CdPt5Pd2 (I4/mmm)

CdPt5Pd2 was derived from MgPt5Pd2 (I4/mmm) by replacing Mg by Cd.

Method
The geometry is from r2SCAN (our DFT code, 500 eV cutoff) under symmetry constraints. Values from the hybrid HSE06 (our DFT code), LDA+SOC (our DFT code) and the machine-learned potential MACE-MPA-0 follow a separate relaxation.

Computing times, on virtual CPUs of a shared AMD EPYC server
Method | k-points | One run
r2SCAN (our DFT code) | 9×9×9 | 83 s on 1 CPU
r2SCAN (VASP) | 9×9×9 | not given
LDA+SOC (our DFT code) | 9×9×9 | 75 s on 2 CPUs
r2SCAN+SOC (our DFT code) | 9×9×9 | 89 s on 6 CPUs
HSE06 (our DFT code) | 7×7×7 | 45 s on 8 CPUs
MACE-MPA-0 | n/a | under 1 s on 1 CPU
One run is the wall time to compute the 8-atom cell from scratch, at fixed geometry with those k-points, plus any analysis of its bands, orbitals and charges, which differs between methods.

HSE06 tends to make a metal's bands too wide and its moments too large, so a GGA is often nearer to measurement. The density of states is a broadened average over interpolated bands, and can be 20% or more from the value at the Fermi level itself.

Structure
The crystal is tetragonal (I4/mmm). Its primitive cell in fractional coordinates:
a, b, c = 3.957, 3.957, 8.421 Å; α, β, γ = 103.59°, 76.41°, 90°
Cd 0 0 0
Pd 0.2529 0.7471 0.4941
Pd 0.7471 0.2529 0.5059
Pt 0.5 0.5 0
Pt 0.6268 0.8732 0.7465
Pt 0.3732 0.1268 0.2535
Pt 0.1268 0.3732 0.7465
Pt 0.8732 0.6268 0.2535

Properties
Method | Volume per atom (Å³) | Bulk modulus (GPa) | Density of states at E_F (states/eV per atom)
r2SCAN | 15.55 | n/a | 1.11
HSE06 | 15.44 | n/a | 0.66
LDA+SOC | 14.89 | n/a | 1.14
MACE-MPA-0 | 15.92 | 187 | n/a

It has no band gap in r2SCAN, and the states at the Fermi level are mainly Pt d and Pd d. It has none in HSE06 either.

Stability
At 0 K, MACE-MPA-0 finds no imaginary vibration in a supercell of 32 atoms.